Relaxed structures: K2TaNbO6

Shear strain was applied to K2TaNbO6 between [100] and [001]. The strain is the decrease of the right angle between them, in hundredths of a radian. Only the atoms relaxed in the strained cells.

K2TaNbO6 (P4/mmm), relaxed in PBEsol (VASP):
{"group": "P4/mmm", "cell": {"a": 3.988, "c": 7.977}, "sites": [["K", "2h", 0.5, 0.5, 0.2513], ["Nb", "1b", 0, 0, 0.5], ["O", "2e", 0, 0.5, 0.5], ["O", "2f", 0, 0.5, 0], ["O", "2g", 0, 0, 0.2503], ["Ta", "1a", 0, 0, 0]]}

K2TaNbO6 (P4/mmm), relaxed in r2SCAN+rVV10 (VASP):
{"group": "P4/mmm", "cell": {"a": 4.005, "c": 8.011}, "sites": [["K", "2h", 0.5, 0.5, 0.2498], ["Nb", "1b", 0, 0, 0.5], ["O", "2e", 0, 0.5, 0.5], ["O", "2f", 0, 0.5, 0], ["O", "2g", 0, 0, 0.2484], ["Ta", "1a", 0, 0, 0]]}

K2TaNbO6 (P4/mmm), +1.2% shear strain between [100] and [001], relaxed in PBEsol (VASP):
{"group": "P2/m", "cell": {"a": 3.988, "b": 3.988, "c": 7.977, "beta": 90.69}, "sites": [["K", "2n", 0.5, 0.5, 0.2513], ["Nb", "1c", 0, 0, 0.5], ["O", "1b", 0, 0.5, 0], ["O", "1d", 0.5, 0, 0], ["O", "1f", 0, 0.5, 0.5], ["O", "1g", 0.5, 0, 0.5], ["O", "2m", 0.0001, 0, 0.2503], ["Ta", "1a", 0, 0, 0]]}

K2TaNbO6 (P4/mmm), +1.2% shear strain between [100] and [001], relaxed in r2SCAN+rVV10 (VASP):
{"group": "P2/m", "cell": {"a": 4.005, "b": 4.005, "c": 8.011, "beta": 90.69}, "sites": [["K", "2n", 0.4999, 0.5, 0.7502], ["Nb", "1c", 0, 0, 0.5], ["O", "1b", 0, 0.5, 0], ["O", "1d", 0.5, 0, 0], ["O", "1f", 0, 0.5, 0.5], ["O", "1g", 0.5, 0, 0.5], ["O", "2m", 0.0002, 0, 0.2484], ["Ta", "1a", 0, 0, 0]]}

K2TaNbO6 (P4/mmm), +2.4% shear strain between [100] and [001], relaxed in PBEsol (VASP):
{"group": "P2/m", "cell": {"a": 3.988, "b": 3.988, "c": 7.977, "beta": 91.38}, "sites": [["K", "2n", 0.5, 0.5, 0.2512], ["Nb", "1c", 0, 0, 0.5], ["O", "1b", 0, 0.5, 0], ["O", "1d", 0.5, 0, 0], ["O", "1f", 0, 0.5, 0.5], ["O", "1g", 0.5, 0, 0.5], ["O", "2m", 0.0001, 0, 0.2503], ["Ta", "1a", 0, 0, 0]]}

K2TaNbO6 (P4/mmm), +2.4% shear strain between [100] and [001], relaxed in r2SCAN+rVV10 (VASP):
{"group": "P2/m", "cell": {"a": 4.005, "b": 4.005, "c": 8.012, "beta": 91.38}, "sites": [["K", "2n", 0.4998, 0.5, 0.7503], ["Nb", "1c", 0, 0, 0.5], ["O", "1b", 0, 0.5, 0], ["O", "1d", 0.5, 0, 0], ["O", "1f", 0, 0.5, 0.5], ["O", "1g", 0.5, 0, 0.5], ["O", "2m", 0.0004, 0, 0.2484], ["Ta", "1a", 0, 0, 0]]}

K2TaNbO6 (P4/mmm), +3.6% shear strain between [100] and [001], relaxed in PBEsol (VASP):
{"group": "P2/m", "cell": {"a": 3.989, "b": 3.988, "c": 7.978, "beta": 92.06}, "sites": [["K", "2n", 0.5, 0.5, 0.2512], ["Nb", "1c", 0, 0, 0.5], ["O", "1b", 0, 0.5, 0], ["O", "1d", 0.5, 0, 0], ["O", "1f", 0, 0.5, 0.5], ["O", "1g", 0.5, 0, 0.5], ["O", "2m", 0.0002, 0, 0.2503], ["Ta", "1a", 0, 0, 0]]}

K2TaNbO6 (P4/mmm), +3.6% shear strain between [100] and [001], relaxed in r2SCAN+rVV10 (VASP):
{"group": "P2/m", "cell": {"a": 4.005, "b": 4.005, "c": 8.012, "beta": 92.06}, "sites": [["K", "2n", 0.4997, 0.5, 0.7503], ["Nb", "1c", 0, 0, 0.5], ["O", "1b", 0, 0.5, 0], ["O", "1d", 0.5, 0, 0], ["O", "1f", 0, 0.5, 0.5], ["O", "1g", 0.5, 0, 0.5], ["O", "2m", 0.0006, 0, 0.2484], ["Ta", "1a", 0, 0, 0]]}
